Relaxed structures: Li3H3I2ClBr3

In Li3H3I2ClBr3, a fraction x of the Li atoms was replaced by Na. Every composition used one cell of 12 atoms with 3 of these sites, and the atoms and the lattice relaxed.

Li3H3I2ClBr3 (Cm), relaxed in PBEsol (our DFT code):
{"group": "Cm", "cell": {"a": 7.229, "b": 12.62, "c": 7.339, "beta": 118.67}, "sites": [["Br", "2a", 0.4074, 0, 0.1417], ["Br", "4b", 0.3903, 0.3369, 0.1199], ["Cl", "2a", 0.3767, 0, 0.619], ["H", "2a", 0.4407, 0, 0.4763], ["H", "4b", 0.4113, 0.3375, 0.4215], ["I", "4b", 0.3559, 0.3303, 0.62], ["Li", "2a", 0.1584, 0.5, 0.9872], ["Li", "4b", 0.1904, 0.1644, 0.0296]]}

Li3H3I2ClBr3 (Cm), relaxed in LDA (SIESTA):
{"group": "Cm", "cell": {"a": 6.867, "b": 12.053, "c": 7.095, "beta": 118.24}, "sites": [["Br", "2a", 0.4362, 0, 0.1582], ["Br", "4b", 0.414, 0.3417, 0.1506], ["Cl", "2a", 0.3414, 0, 0.5983], ["H", "2a", 0.4102, 0, 0.4441], ["H", "4b", 0.4067, 0.3438, 0.4243], ["I", "4b", 0.3409, 0.3298, 0.631], ["Li", "2a", 0.1602, 0.5, 0.944], ["Li", "4b", 0.2039, 0.1658, 0.025]]}

NaLi2H3I2ClBr3 (P1), relaxed in r2SCAN (our DFT code):
12
Lattice="3.7077 -0.0925 6.6806 -3.8308 -0.1143 6.6343 3.7541 -6.6331 0.1224" pbc="T T T"
Na -0.08 -0.025 0.421
Br 2.394 -4.164 0.854
H 3.471 -4.268 2.961
H -0.422 -2.421 3.399
I 4.604 -4.502 4.136
Cl 0.606 -2.347 4.188
Li -0.042 -2.352 6.666
Li 3.664 -4.498 6.915
Br -1.074 -0.128 7.283
Br 2.304 -2.535 7.553
H -0.168 -0.164 9.388
I 4.611 -6.75 10.81

Na2LiH3I2ClBr3 (P1), relaxed in r2SCAN (our DFT code):
12
Lattice="3.6811 0.196 6.6671 -4.0225 0.1936 6.7512 3.8409 -6.8486 -0.2409" pbc="T T T"
Li 3.772 -6.8 0.032
Br 2.678 -4.623 0.587
H 3.637 -4.549 2.645
H -0.195 -2.107 2.899
Cl 0.713 -2.243 3.844
I 4.659 -4.565 3.951
Na -0.273 -1.962 6.452
Na 3.544 -4.274 6.96
Br 2.356 -1.807 7.567
Br -1.66 0.169 7.662
H -0.526 0.099 9.71
I 0.586 0.289 10.917

Na3H3I2ClBr3 (Cm), relaxed in PBEsol (our DFT code):
{"group": "Cm", "cell": {"a": 7.727, "b": 13.424, "c": 7.075, "beta": 106.1}, "sites": [["Br", "2a", 0.4153, 0.5, 0.8703], ["Br", "4b", 0.4229, 0.1596, 0.801], ["Cl", "2a", 0.4707, 0.5, 0.3989], ["H", "2a", 0.4383, 0.5, 0.5775], ["H", "4b", 0.4498, 0.1642, 0.5821], ["I", "4b", 0.4926, 0.171, 0.3168], ["Na", "2a", 0.1417, 0.5, 0.0863], ["Na", "4b", 0.1121, 0.1707, 0.0304]]}
